Relaxed structures: MgCd3S4

A uniaxial stress strained MgCd3S4 along [0001]. Positive strain is tensile. The atoms and the rest of the lattice relaxed, so that the only stress is the imposed one.

MgCd3S4 (P3m1), relaxed in LDA (VASP):
{"group": "P3m1", "cell": {"a": 4.062, "c": 13.175}, "sites": [["Cd", "1b", "1/3", "2/3", 0.5004], ["Cd", "1c", "2/3", "1/3", 0.2465], ["Cd", "1c", "2/3", "1/3", 0.7551], ["Mg", "1b", "1/3", "2/3", 0.9979], ["S", "1b", "1/3", "2/3", 0.1822], ["S", "1b", "1/3", "2/3", 0.6904], ["S", "1c", "2/3", "1/3", 0.4365], ["S", "1c", "2/3", "1/3", 0.9451]]}

MgCd3S4 (P3m1), relaxed in SCAN+rVV10 (VASP):
{"group": "P3m1", "cell": {"a": 4.099, "c": 13.368}, "sites": [["Cd", "1b", "1/3", "2/3", 0.5012], ["Cd", "1c", "2/3", "1/3", 0.2452], ["Cd", "1c", "2/3", "1/3", 0.7574], ["Mg", "1b", "1/3", "2/3", 0.9983], ["S", "1b", "1/3", "2/3", 0.1801], ["S", "1b", "1/3", "2/3", 0.6905], ["S", "1c", "2/3", "1/3", 0.435], ["S", "1c", "2/3", "1/3", 0.9463]]}

MgCd3S4 (P3m1), relaxed in HSEsol (our DFT code):
{"group": "P3m1", "cell": {"a": 4.093, "c": 13.255}, "sites": [["Cd", "1b", "1/3", "2/3", 0.5002], ["Cd", "1c", "2/3", "1/3", 0.2463], ["Cd", "1c", "2/3", "1/3", 0.7547], ["Mg", "1b", "1/3", "2/3", 0.9982], ["S", "1b", "1/3", "2/3", 0.1824], ["S", "1b", "1/3", "2/3", 0.6906], ["S", "1c", "2/3", "1/3", 0.4366], ["S", "1c", "2/3", "1/3", 0.945]]}

MgCd3S4 (P3m1), relaxed in PBEsol+D3(BJ) (SIESTA):
{"group": "P3m1", "cell": {"a": 4.082, "c": 13.179}, "sites": [["Cd", "1b", "1/3", "2/3", 0.5001], ["Cd", "1c", "2/3", "1/3", 0.2464], ["Cd", "1c", "2/3", "1/3", 0.7548], ["Mg", "1b", "1/3", "2/3", 0.9974], ["S", "1b", "1/3", "2/3", 0.1827], ["S", "1b", "1/3", "2/3", 0.6907], ["S", "1c", "2/3", "1/3", 0.4369], ["S", "1c", "2/3", "1/3", 0.9452]]}

MgCd3S4 (P3m1), -1.5% uniaxial strain along [0001], relaxed in r2SCAN (our DFT code):
{"group": "P3m1", "cell": {"a": 4.149, "c": 13.196}, "sites": [["Cd", "1b", "1/3", "2/3", 0.4991], ["Cd", "1c", "2/3", "1/3", 0.2447], ["Cd", "1c", "2/3", "1/3", 0.7543], ["Mg", "1b", "1/3", "2/3", 0.9972], ["S", "1b", "1/3", "2/3", 0.1825], ["S", "1b", "1/3", "2/3", 0.6919], ["S", "1c", "2/3", "1/3", 0.4373], ["S", "1c", "2/3", "1/3", 0.947]]}

MgCd3S4 (P3m1), -1.5% uniaxial strain along [0001], relaxed in PBEsol (our DFT code):
{"group": "P3m1", "cell": {"a": 4.12, "c": 13.083}, "sites": [["Cd", "1b", "1/3", "2/3", 0.499], ["Cd", "1c", "2/3", "1/3", 0.2451], ["Cd", "1c", "2/3", "1/3", 0.7537], ["Mg", "1b", "1/3", "2/3", 0.9969], ["S", "1b", "1/3", "2/3", 0.1836], ["S", "1b", "1/3", "2/3", 0.6917], ["S", "1c", "2/3", "1/3", 0.4378], ["S", "1c", "2/3", "1/3", 0.9463]]}

MgCd3S4 (P3m1), -1.5% uniaxial strain along [0001], relaxed in LDA (VASP):
{"group": "P3m1", "cell": {"a": 4.083, "c": 12.977}, "sites": [["Cd", "1b", "1/3", "2/3", 0.4991], ["Cd", "1c", "2/3", "1/3", 0.245], ["Cd", "1c", "2/3", "1/3", 0.7541], ["Mg", "1b", "1/3", "2/3", 0.9967], ["S", "1b", "1/3", "2/3", 0.1831], ["S", "1b", "1/3", "2/3", 0.6917], ["S", "1c", "2/3", "1/3", 0.4376], ["S", "1c", "2/3", "1/3", 0.9466]]}

MgCd3S4 (P3m1), -1.5% uniaxial strain along [0001], relaxed in SCAN+rVV10 (VASP):
{"group": "P3m1", "cell": {"a": 4.123, "c": 13.168}, "sites": [["Cd", "1b", "1/3", "2/3", 0.5004], ["Cd", "1c", "2/3", "1/3", 0.2447], ["Cd", "1c", "2/3", "1/3", 0.7541], ["Mg", "1b", "1/3", "2/3", 0.9973], ["S", "1b", "1/3", "2/3", 0.1817], ["S", "1b", "1/3", "2/3", 0.692], ["S", "1c", "2/3", "1/3", 0.4371], ["S", "1c", "2/3", "1/3", 0.9468]]}

MgCd3S4 (P3m1), -1.5% uniaxial strain along [0001], relaxed in HSEsol (our DFT code):
{"group": "P3m1", "cell": {"a": 4.113, "c": 13.057}, "sites": [["Cd", "1b", "1/3", "2/3", 0.4989], ["Cd", "1c", "2/3", "1/3", 0.2449], ["Cd", "1c", "2/3", "1/3", 0.7537], ["Mg", "1b", "1/3", "2/3", 0.9971], ["S", "1b", "1/3", "2/3", 0.1834], ["S", "1b", "1/3", "2/3", 0.6918], ["S", "1c", "2/3", "1/3", 0.4377], ["S", "1c", "2/3", "1/3", 0.9464]]}

MgCd3S4 (P3m1), -1.5% uniaxial strain along [0001], relaxed in HSE06 (our DFT code):
{"group": "P3m1", "cell": {"a": 4.154, "c": 13.199}, "sites": [["Cd", "1b", "1/3", "2/3", 0.4991], ["Cd", "1c", "2/3", "1/3", 0.2444], ["Cd", "1c", "2/3", "1/3", 0.7543], ["Mg", "1b", "1/3", "2/3", 0.9973], ["S", "1b", "1/3", "2/3", 0.1825], ["S", "1b", "1/3", "2/3", 0.692], ["S", "1c", "2/3", "1/3", 0.4373], ["S", "1c", "2/3", "1/3", 0.947]]}

MgCd3S4 (P3m1), -1.5% uniaxial strain along [0001], relaxed in PBEsol+D3(BJ) (SIESTA):
{"group": "P3m1", "cell": {"a": 4.103, "c": 12.983}, "sites": [["Cd", "1b", "1/3", "2/3", 0.4987], ["Cd", "1c", "2/3", "1/3", 0.2449], ["Cd", "1c", "2/3", "1/3", 0.7538], ["Mg", "1b", "1/3", "2/3", 0.9961], ["S", "1b", "1/3", "2/3", 0.1837], ["S", "1b", "1/3", "2/3", 0.692], ["S", "1c", "2/3", "1/3", 0.438], ["S", "1c", "2/3", "1/3", 0.9469]]}

MgCd3S4 (P3m1), +1.5% uniaxial strain along [0001], relaxed in r2SCAN (our DFT code):
{"group": "P3m1", "cell": {"a": 4.109, "c": 13.597}, "sites": [["Cd", "1b", "1/3", "2/3", 0.5015], ["Cd", "1c", "2/3", "1/3", 0.2473], ["Cd", "1c", "2/3", "1/3", 0.7563], ["Mg", "1b", "1/3", "2/3", 0.9992], ["S", "1b", "1/3", "2/3", 0.1805], ["S", "1b", "1/3", "2/3", 0.6895], ["S", "1c", "2/3", "1/3", 0.4352], ["S", "1c", "2/3", "1/3", 0.9444]]}

MgCd3S4 (P3m1), +1.5% uniaxial strain along [0001], relaxed in PBEsol (our DFT code):
{"group": "P3m1", "cell": {"a": 4.08, "c": 13.481}, "sites": [["Cd", "1b", "1/3", "2/3", 0.5014], ["Cd", "1c", "2/3", "1/3", 0.2479], ["Cd", "1c", "2/3", "1/3", 0.7555], ["Mg", "1b", "1/3", "2/3", 0.9991], ["S", "1b", "1/3", "2/3", 0.1818], ["S", "1b", "1/3", "2/3", 0.6893], ["S", "1c", "2/3", "1/3", 0.4357], ["S", "1c", "2/3", "1/3", 0.9434]]}

MgCd3S4 (P3m1), +1.5% uniaxial strain along [0001], relaxed in LDA (VASP):
{"group": "P3m1", "cell": {"a": 4.042, "c": 13.372}, "sites": [["Cd", "1b", "1/3", "2/3", 0.5015], ["Cd", "1c", "2/3", "1/3", 0.2479], ["Cd", "1c", "2/3", "1/3", 0.7559], ["Mg", "1b", "1/3", "2/3", 0.999], ["S", "1b", "1/3", "2/3", 0.1813], ["S", "1b", "1/3", "2/3", 0.6892], ["S", "1c", "2/3", "1/3", 0.4355], ["S", "1c", "2/3", "1/3", 0.9436]]}

MgCd3S4 (P3m1), +1.5% uniaxial strain along [0001], relaxed in SCAN+rVV10 (VASP):
{"group": "P3m1", "cell": {"a": 4.08, "c": 13.569}, "sites": [["Cd", "1b", "1/3", "2/3", 0.5019], ["Cd", "1c", "2/3", "1/3", 0.2464], ["Cd", "1c", "2/3", "1/3", 0.7581], ["Mg", "1b", "1/3", "2/3", 0.9997], ["S", "1b", "1/3", "2/3", 0.1796], ["S", "1b", "1/3", "2/3", 0.6891], ["S", "1c", "2/3", "1/3", 0.4338], ["S", "1c", "2/3", "1/3", 0.9453]]}

MgCd3S4 (P3m1), +1.5% uniaxial strain along [0001], relaxed in HSEsol (our DFT code):
{"group": "P3m1", "cell": {"a": 4.074, "c": 13.454}, "sites": [["Cd", "1b", "1/3", "2/3", 0.5013], ["Cd", "1c", "2/3", "1/3", 0.2476], ["Cd", "1c", "2/3", "1/3", 0.7556], ["Mg", "1b", "1/3", "2/3", 0.9992], ["S", "1b", "1/3", "2/3", 0.1815], ["S", "1b", "1/3", "2/3", 0.6894], ["S", "1c", "2/3", "1/3", 0.4356], ["S", "1c", "2/3", "1/3", 0.9436]]}

MgCd3S4 (P3m1), +1.5% uniaxial strain along [0001], relaxed in HSE06 (our DFT code):
{"group": "P3m1", "cell": {"a": 4.116, "c": 13.601}, "sites": [["Cd", "1b", "1/3", "2/3", 0.5013], ["Cd", "1c", "2/3", "1/3", 0.247], ["Cd", "1c", "2/3", "1/3", 0.7562], ["Mg", "1b", "1/3", "2/3", 0.9993], ["S", "1b", "1/3", "2/3", 0.1807], ["S", "1b", "1/3", "2/3", 0.6897], ["S", "1c", "2/3", "1/3", 0.4353], ["S", "1c", "2/3", "1/3", 0.9445]]}

MgCd3S4 (P3m1), +1.5% uniaxial strain along [0001], relaxed in PBEsol+D3(BJ) (SIESTA):
{"group": "P3m1", "cell": {"a": 4.06, "c": 13.378}, "sites": [["Cd", "1b", "1/3", "2/3", 0.5013], ["Cd", "1c", "2/3", "1/3", 0.2479], ["Cd", "1c", "2/3", "1/3", 0.7556], ["Mg", "1b", "1/3", "2/3", 0.9987], ["S", "1b", "1/3", "2/3", 0.1818], ["S", "1b", "1/3", "2/3", 0.6893], ["S", "1c", "2/3", "1/3", 0.4358], ["S", "1c", "2/3", "1/3", 0.9436]]}

MgCd3S4 (P3m1), +3% uniaxial strain along [0001], relaxed in r2SCAN (our DFT code):
{"group": "P3m1", "cell": {"a": 4.09, "c": 13.798}, "sites": [["Cd", "1b", "1/3", "2/3", 0.5025], ["Cd", "1c", "2/3", "1/3", 0.2484], ["Cd", "1c", "2/3", "1/3", 0.7572], ["Mg", "1b", "1/3", "2/3", 0.0001], ["S", "1b", "1/3", "2/3", 0.1797], ["S", "1b", "1/3", "2/3", 0.6885], ["S", "1c", "2/3", "1/3", 0.4343], ["S", "1c", "2/3", "1/3", 0.9433]]}

MgCd3S4 (P3m1), +3% uniaxial strain along [0001], relaxed in PBEsol (our DFT code):
{"group": "P3m1", "cell": {"a": 4.061, "c": 13.681}, "sites": [["Cd", "1b", "1/3", "2/3", 0.5024], ["Cd", "1c", "2/3", "1/3", 0.2491], ["Cd", "1c", "2/3", "1/3", 0.7563], ["Mg", "1b", "1/3", "2/3", 0], ["S", "1b", "1/3", "2/3", 0.181], ["S", "1b", "1/3", "2/3", 0.6882], ["S", "1c", "2/3", "1/3", 0.4348], ["S", "1c", "2/3", "1/3", 0.9421]]}

MgCd3S4 (P3m1), +3% uniaxial strain along [0001], relaxed in LDA (VASP):
{"group": "P3m1", "cell": {"a": 4.022, "c": 13.57}, "sites": [["Cd", "1b", "1/3", "2/3", 0.5026], ["Cd", "1c", "2/3", "1/3", 0.2492], ["Cd", "1c", "2/3", "1/3", 0.7567], ["Mg", "1b", "1/3", "2/3", 0], ["S", "1b", "1/3", "2/3", 0.1806], ["S", "1b", "1/3", "2/3", 0.6881], ["S", "1c", "2/3", "1/3", 0.4346], ["S", "1c", "2/3", "1/3", 0.9423]]}

MgCd3S4 (P3m1), +3% uniaxial strain along [0001], relaxed in SCAN+rVV10 (VASP):
{"group": "P3m1", "cell": {"a": 4.062, "c": 13.77}, "sites": [["Cd", "1b", "1/3", "2/3", 0.5021], ["Cd", "1c", "2/3", "1/3", 0.2493], ["Cd", "1c", "2/3", "1/3", 0.7581], ["Mg", "1b", "1/3", "2/3", 0.0002], ["S", "1b", "1/3", "2/3", 0.1792], ["S", "1b", "1/3", "2/3", 0.6879], ["S", "1c", "2/3", "1/3", 0.4337], ["S", "1c", "2/3", "1/3", 0.9435]]}

MgCd3S4 (P3m1), +3% uniaxial strain along [0001], relaxed in HSEsol (our DFT code):
{"group": "P3m1", "cell": {"a": 4.055, "c": 13.653}, "sites": [["Cd", "1b", "1/3", "2/3", 0.5024], ["Cd", "1c", "2/3", "1/3", 0.2488], ["Cd", "1c", "2/3", "1/3", 0.7564], ["Mg", "1b", "1/3", "2/3", 0.0001], ["S", "1b", "1/3", "2/3", 0.1808], ["S", "1b", "1/3", "2/3", 0.6884], ["S", "1c", "2/3", "1/3", 0.4347], ["S", "1c", "2/3", "1/3", 0.9424]]}

MgCd3S4 (P3m1), +3% uniaxial strain along [0001], relaxed in HSE06 (our DFT code):
{"group": "P3m1", "cell": {"a": 4.097, "c": 13.802}, "sites": [["Cd", "1b", "1/3", "2/3", 0.5023], ["Cd", "1c", "2/3", "1/3", 0.2481], ["Cd", "1c", "2/3", "1/3", 0.7569], ["Mg", "1b", "1/3", "2/3", 0.0002], ["S", "1b", "1/3", "2/3", 0.1799], ["S", "1b", "1/3", "2/3", 0.6888], ["S", "1c", "2/3", "1/3", 0.4345], ["S", "1c", "2/3", "1/3", 0.9434]]}

MgCd3S4 (P3m1), +3% uniaxial strain along [0001], relaxed in PBEsol+D3(BJ) (SIESTA):
{"group": "P3m1", "cell": {"a": 4.039, "c": 13.576}, "sites": [["Cd", "1b", "1/3", "2/3", 0.5024], ["Cd", "1c", "2/3", "1/3", 0.2492], ["Cd", "1c", "2/3", "1/3", 0.7564], ["Mg", "1b", "1/3", "2/3", 0.9997], ["S", "1b", "1/3", "2/3", 0.181], ["S", "1b", "1/3", "2/3", 0.6882], ["S", "1c", "2/3", "1/3", 0.4348], ["S", "1c", "2/3", "1/3", 0.9422]]}

MgCd3S4 (P3m1), +3% uniaxial strain along [0001], other dimensions held, relaxed in r2SCAN (our DFT code):
{"group": "P3m1", "cell": {"a": 4.129, "c": 13.798}, "sites": [["Cd", "1b", "1/3", "2/3", 0.5019], ["Cd", "1c", "2/3", "1/3", 0.2479], ["Cd", "1c", "2/3", "1/3", 0.7564], ["Mg", "1b", "1/3", "2/3", 0.9998], ["S", "1b", "1/3", "2/3", 0.1804], ["S", "1b", "1/3", "2/3", 0.6891], ["S", "1c", "2/3", "1/3", 0.4349], ["S", "1c", "2/3", "1/3", 0.9437]]}

MgCd3S4 (P3m1), +3% uniaxial strain along [0001], other dimensions held, relaxed in PBEsol (our DFT code):
{"group": "P3m1", "cell": {"a": 4.1, "c": 13.681}, "sites": [["Cd", "1b", "1/3", "2/3", 0.5018], ["Cd", "1c", "2/3", "1/3", 0.2485], ["Cd", "1c", "2/3", "1/3", 0.7556], ["Mg", "1b", "1/3", "2/3", 0.9996], ["S", "1b", "1/3", "2/3", 0.1817], ["S", "1b", "1/3", "2/3", 0.6888], ["S", "1c", "2/3", "1/3", 0.4354], ["S", "1c", "2/3", "1/3", 0.9425]]}

MgCd3S4 (P3m1), +3% uniaxial strain along [0001], other dimensions held, relaxed in LDA (VASP):
{"group": "P3m1", "cell": {"a": 4.062, "c": 13.57}, "sites": [["Cd", "1b", "1/3", "2/3", 0.502], ["Cd", "1c", "2/3", "1/3", 0.2486], ["Cd", "1c", "2/3", "1/3", 0.756], ["Mg", "1b", "1/3", "2/3", 0.9996], ["S", "1b", "1/3", "2/3", 0.1813], ["S", "1b", "1/3", "2/3", 0.6887], ["S", "1c", "2/3", "1/3", 0.4352], ["S", "1c", "2/3", "1/3", 0.9427]]}

MgCd3S4 (P3m1), +3% uniaxial strain along [0001], other dimensions held, relaxed in SCAN+rVV10 (VASP):
{"group": "P3m1", "cell": {"a": 4.099, "c": 13.77}, "sites": [["Cd", "1b", "1/3", "2/3", 0.502], ["Cd", "1c", "2/3", "1/3", 0.2466], ["Cd", "1c", "2/3", "1/3", 0.7583], ["Mg", "1b", "1/3", "2/3", 0.0001], ["S", "1b", "1/3", "2/3", 0.1795], ["S", "1b", "1/3", "2/3", 0.6892], ["S", "1c", "2/3", "1/3", 0.4335], ["S", "1c", "2/3", "1/3", 0.9447]]}

MgCd3S4 (P3m1), +3% uniaxial strain along [0001], other dimensions held, relaxed in HSEsol (our DFT code):
{"group": "P3m1", "cell": {"a": 4.093, "c": 13.653}, "sites": [["Cd", "1b", "1/3", "2/3", 0.5017], ["Cd", "1c", "2/3", "1/3", 0.2483], ["Cd", "1c", "2/3", "1/3", 0.7557], ["Mg", "1b", "1/3", "2/3", 0.9998], ["S", "1b", "1/3", "2/3", 0.1815], ["S", "1b", "1/3", "2/3", 0.6889], ["S", "1c", "2/3", "1/3", 0.4354], ["S", "1c", "2/3", "1/3", 0.9428]]}

MgCd3S4 (P3m1), +3% uniaxial strain along [0001], other dimensions held, relaxed in HSE06 (our DFT code):
{"group": "P3m1", "cell": {"a": 4.135, "c": 13.802}, "sites": [["Cd", "1b", "1/3", "2/3", 0.5017], ["Cd", "1c", "2/3", "1/3", 0.2476], ["Cd", "1c", "2/3", "1/3", 0.7563], ["Mg", "1b", "1/3", "2/3", 0.9999], ["S", "1b", "1/3", "2/3", 0.1806], ["S", "1b", "1/3", "2/3", 0.6893], ["S", "1c", "2/3", "1/3", 0.435], ["S", "1c", "2/3", "1/3", 0.9437]]}

MgCd3S4 (P3m1), +3% uniaxial strain along [0001], other dimensions held, relaxed in PBEsol+D3(BJ) (SIESTA):
{"group": "P3m1", "cell": {"a": 4.081, "c": 13.576}, "sites": [["Cd", "1b", "1/3", "2/3", 0.5017], ["Cd", "1c", "2/3", "1/3", 0.2487], ["Cd", "1c", "2/3", "1/3", 0.7555], ["Mg", "1b", "1/3", "2/3", 0.9993], ["S", "1b", "1/3", "2/3", 0.1818], ["S", "1b", "1/3", "2/3", 0.6888], ["S", "1c", "2/3", "1/3", 0.4356], ["S", "1c", "2/3", "1/3", 0.9426]]}
